Computed properties of La2TeSeS (P2/m)

La2TeSeS was modelled from Bi2Te2S (R-3m) by replacing Bi by La, then replacing 50% of the Te by Se in an ordered pattern.

How was it computed?
r2SCAN+D3(BJ): meta-GGA DFT (our DFT code), gave the structure
HSE06+D3(BJ): hybrid DFT (our DFT code), relaxed for itself
rVV10: plane-wave DFT (our DFT code), relaxed for itself

Computing times, on virtual CPUs of a shared AMD EPYC server
Method | k-points | One run
r2SCAN+D3(BJ) (our DFT code) | 6×4×3 | 1.7 min on 1 CPU
r2SCAN+D3(BJ) (VASP) | 6×4×3 | not given
rVV10 (our DFT code) | 6×4×3 | 55 s on 1 CPU
SCAN+rVV10 (VASP) | 6×4×3 | not given
DSH (VASP) | 3×2×2 | not given
HSE06+D3(BJ) (our DFT code) | 4×2×2 | 1.9 min on 1 CPU
One run is the wall time to compute the 10-atom cell from scratch, at fixed geometry with those k-points, plus any analysis of its bands, orbitals and charges, which differs between methods. One run of DSH (VASP) leaves out the run for its permittivity. Semilocal runs correct the energies, forces and stresses of HSE06+D3(BJ) (our DFT code) for a coarse k-mesh, and a single run's time leaves them out.

Spin-orbit coupling is left out of the properties listed below, though the crystal holds Te. The formation energy's elemental references include the S8 molecule. HSE06+D3(BJ) (our DFT code): In tests on layered crystals, this functional made a layer's own lattice about 1% too small, and put the layers about 3% too close. The HSE06+D3(BJ) k-mesh is coarse, which can put its gap about 0.05 eV off.

Where are the atoms?
The crystal is monoclinic (P2/m). Its primitive cell in fractional coordinates:
a, b, c = 4.45, 7.678, 10.109 Å; α, β, γ = 101.38°, 90°, 90°
S 0 0 0
S 0.5 0.5 0
Te 0 0.7599 0.3522
Te 0 0.2401 0.6478
Se 0.5 0.2475 0.313
Se 0.5 0.7525 0.687
La 0.5 0.1178 0.8214
La 0 0.6223 0.8182
La 0.5 0.8822 0.1786
La 0 0.3777 0.1818

What does the calculation predict?
Property | Method and value
Band gap (eV) | r2SCAN+D3(BJ) gives 1.51, HSE06+D3(BJ) gives 1.66, rVV10 gives 1.08
Formation energy (eV/atom) | r2SCAN+D3(BJ) gives −2.069, HSE06+D3(BJ) gives −2.023, rVV10 gives −1.802
Volume per atom (Å³) | r2SCAN+D3(BJ) gives 33.86, HSE06+D3(BJ) gives 31.74, rVV10 gives 34.13
Bulk modulus (GPa) | HSE06+D3(BJ) gives 35, rVV10 gives 29

In r2SCAN+D3(BJ) the gap is indirect; the valence edge is mainly Te p; the conduction edge is mainly La d. The hybrid DSH in the program VASP disagrees on the band gap, giving 2.21 eV. rSCAN in the program GPAW has no result, as it didn't converge within the allowed steps.

What is known of its stability?
At 0 K, r2SCAN+D3(BJ) finds no imaginary vibration at the zone centre.